Crystal record: SiC3N4 (Pm)

SiC3N4 was modelled from CN (Pnnm) by replacing 25% of the C by Si in an ordered pattern.

Our DFT code relaxed the cell in r2SCAN, with our DFT code's soft PAW datasets, plane waves to 500 eV, Gaussian smearing of 0.02 eV. That geometry also served for the hybrid HSE06 (VASP). A copy was also relaxed with PBEsol (our DFT code).

Computing times, on virtual CPUs of a shared AMD EPYC server
Method | k-points | One run
r2SCAN (our DFT code) | 6×5×11 | 41 s on 1 CPU
PBEsol (our DFT code) | 6×5×11 | 39 s on 1 CPU
r2SCAN+D3(BJ) (our DFT code) | 6×5×11 | 20 s on 1 CPU
HSE06 (VASP) | 4×3×6 | not given
HISS (our DFT code) | 4×3×6 | 77 s on 1 CPU
RPA@r2SCAN (VASP) | n/a | not given
One run is the wall time to compute the 8-atom cell from scratch, at fixed geometry with those k-points, plus any analysis of its bands, orbitals and charges, which differs between methods. The RPA's time for a cell covers about twenty starts of its program, on the primitive cell and several k-meshes, which count as one run.

The formation energy's elemental references include diamond-cubic C.

The crystal is monoclinic, Pm (No. 6), with a = 4.139 Å, b = 2.486 Å, c = 5.793 Å, β = 90.3°. Its sites are Si 1a (0.954, 0, 0.148); C 1a (0.059, 0, 0.824), 1b (0.457, 1/2, 0.376), 1b (0.557, 1/2, 0.639); N 1a (0.742, 0, 0.683), 1a (0.270, 0, 0.340), 1b (0.246, 1/2, 0.779), 1b (0.714, 1/2, 0.211). Si has 1 C at 1.93 and 3 N at 1.63 to 1.71 Å.

At 0 K, r2SCAN finds no imaginary vibration at the zone centre. In r2SCAN it is unstable against its elements. The RPA's numerical error is about 5 meV per atom in a crystal with a clear gap and 15 in one without, or at times three times that, so it doesn't resolve smaller differences. In RPA@r2SCAN (VASP), at the r2SCAN geometry, this crystal's formation energy from the elements is 0.345 eV/atom, and its energy of mixing from CN and SiN in the Pnnm structure is 237.3 meV/atom.

Band gap (eV): r2SCAN gives 1.77, HSE06 gives 2.64, PBEsol gives 1.30
Formation energy (eV/atom): r2SCAN gives 0.244, PBEsol gives 0.155
Volume per atom (Å³): r2SCAN gives 7.45, PBEsol gives 7.42
Mean static permittivity: r2SCAN gives 7.5, PBEsol gives 8.0
Bulk modulus (GPa): PBEsol gives 261
Harmonic-mean electron mass (m_e): PBEsol gives 0.755

In r2SCAN the gap is indirect; the valence edge is mainly N p and C p; the conduction edge is mainly Si p, N s and C p. The hybrid HISS in our DFT code disagrees on the band gap, giving 3.34 eV. The cohesive energies that follow leave out zero-point motion and spin-orbit coupling. Auxiliary-field quantum Monte Carlo (AFQMC, in our DFT code with VASP) gives a cohesive energy of 5.57 ± 0.07 eV/atom at the r2SCAN geometry, while PBEsol gives 6.27, r2SCAN gives 5.54, Hartree-Fock gives 3.08 and the RPA on Hartree-Fock's orbitals gives 5.06.